Relaxed structures: TiV5W6

Films of TiV5W6 with (001) faces were cut to different thicknesses. Each has the bulk's composition, and bare surfaces. Indices refer to the conventional cell of the ordered crystal (Immm). On the cubic axes of the simpler crystal in which Ti and V aren't told apart, (001) is of the type {110}. The in-plane lattice was held at the bulk's, and all atoms relaxed.

TiV5W6 (Immm), relaxed in PBEsol:
{"group": "Immm", "cell": {"a": 4.325, "b": 6.127, "c": 13.015}, "sites": [["Ti", "2a", 0, 0, 0], ["V", "2d", 0, 0.5, 0], ["V", "4i", 0, 0, 0.333], ["V", "4j", 0, 0.5, 0.3339], ["W", "4h", 0, 0.245, 0.5], ["W", "8l", 0, 0.2525, 0.1687]]}

The (001) surface of TiV5W6 (Immm), 6.5 Å film, relaxed in r2SCAN:
12
Lattice="6.1648 0 0 0 4.3501 0 0 0 17.3779" pbc="T T F"
W 1.515 2.175 6.507
W 4.65 2.175 6.507
V 0 0 6.568
V 3.082 0 6.594
W 1.516 0 8.689
W 4.649 0 8.689
V 0 2.175 8.689
Ti 3.082 2.175 8.689
V 0 0 10.81
V 3.082 0 10.784
W 1.515 2.175 10.87
W 4.65 2.175 10.87

The (001) surface of TiV5W6 (Immm), 6.5 Å film, relaxed in PBEsol:
12
Lattice="6.1269 0 0 0 4.3249 0 0 0 17.3779" pbc="T T F"
W 1.507 2.162 6.521
W 4.62 2.162 6.521
V 0 0 6.584
V 3.063 0 6.6
W 1.509 0 8.689
W 4.618 0 8.689
V 0 2.162 8.689
Ti 3.063 2.162 8.689
V 0 0 10.794
V 3.063 0 10.778
W 1.507 2.162 10.857
W 4.62 2.162 10.857

The (001) surface of TiV5W6 (Immm), 13.0 Å film, relaxed in r2SCAN:
24
Lattice="6.1648 0 0 0 4.3501 0 0 0 23.8675" pbc="T T F"
W 1.511 2.175 6.503
W 4.654 2.175 6.503
V 0 0 6.568
V 3.082 0 6.599
W 1.512 0 8.661
W 4.653 0 8.661
V 0 2.175 8.658
Ti 3.082 2.175 8.665
V 3.082 0 10.844
V 0 0 10.859
W 1.527 2.175 10.875
W 4.638 2.175 10.875
W 1.555 0 12.993
W 4.61 0 12.993
V 0 2.175 13.023
V 3.082 2.175 13.008
Ti 0 0 15.203
V 3.082 0 15.209
W 1.57 2.175 15.206
W 4.595 2.175 15.206
V 0 2.175 17.268
V 3.082 2.175 17.299
W 1.571 0 17.364
W 4.594 0 17.364

The (001) surface of TiV5W6 (Immm), 13.0 Å film, relaxed in PBEsol:
24
Lattice="6.1269 0 0 0 4.3249 0 0 0 23.8675" pbc="T T F"
W 1.505 2.162 6.536
W 4.622 2.162 6.536
V 0 0 6.597
V 3.063 0 6.62
W 1.506 0 8.681
W 4.621 0 8.681
V 0 2.162 8.677
Ti 3.063 2.162 8.684
V 0 0 10.863
V 3.063 0 10.854
W 1.519 2.162 10.877
W 4.608 2.162 10.877
W 1.544 0 12.991
W 4.583 0 12.991
V 0 2.162 13.013
V 3.063 2.162 13.004
Ti 0 0 15.184
V 3.063 0 15.191
W 1.557 2.162 15.187
W 4.57 2.162 15.187
V 0 2.162 17.248
W 1.559 0 17.332
W 4.568 0 17.332
V 3.063 2.162 17.27

The (001) surface of TiV5W6 (Immm), 19.5 Å film, relaxed in r2SCAN:
36
Lattice="6.1648 0 0 0 4.3501 0 0 0 30.3571" pbc="T T F"
V 0 0 6.537
W 1.51 2.175 6.471
W 4.654 2.175 6.471
V 3.082 0 6.571
W 1.513 0 8.635
W 4.652 0 8.635
V 0 2.175 8.629
Ti 3.082 2.175 8.633
V 0 0 10.829
V 3.082 0 10.812
W 1.526 2.175 10.847
W 4.639 2.175 10.847
W 1.558 0 12.967
W 4.607 0 12.967
V 0 2.175 13.006
V 3.082 2.175 12.988
Ti 0 0 15.179
V 3.082 0 15.179
W 1.576 2.175 15.179
W 4.589 2.175 15.179
W 1.558 0 17.39
W 4.607 0 17.39
V 0 2.175 17.351
V 3.082 2.175 17.369
V 0 0 19.528
V 3.082 0 19.545
W 1.526 2.175 19.51
W 4.639 2.175 19.51
W 1.513 0 21.722
W 4.652 0 21.722
V 0 2.175 21.728
Ti 3.082 2.175 21.724
V 0 0 23.82
V 3.082 0 23.786
W 1.51 2.175 23.887
W 4.654 2.175 23.887

The (001) surface of TiV5W6 (Immm), 19.5 Å film, relaxed in PBEsol:
36
Lattice="6.1269 0 0 0 4.3249 0 0 0 30.3571" pbc="T T F"
W 1.505 2.162 6.531
W 4.622 2.162 6.531
V 0 0 6.594
V 3.063 0 6.619
W 1.506 0 8.678
W 4.621 0 8.678
V 0 2.162 8.671
Ti 3.063 2.162 8.677
V 3.063 0 10.847
V 0 0 10.856
W 1.518 2.162 10.872
W 4.609 2.162 10.872
W 1.546 0 12.985
W 4.581 0 12.985
V 0 2.162 13.015
V 3.063 2.162 13.005
Ti 0 0 15.179
V 3.063 0 15.179
W 1.562 2.162 15.179
W 4.565 2.162 15.179
V 0 2.162 17.342
W 1.546 0 17.372
W 4.581 0 17.372
V 3.063 2.162 17.352
V 0 0 19.501
V 3.063 0 19.51
W 1.518 2.162 19.485
W 4.609 2.162 19.485
W 1.506 0 21.68
W 4.621 0 21.68
V 0 2.162 21.686
Ti 3.063 2.162 21.681
V 3.063 0 23.738
V 0 0 23.763
W 1.505 2.162 23.826
W 4.622 2.162 23.826
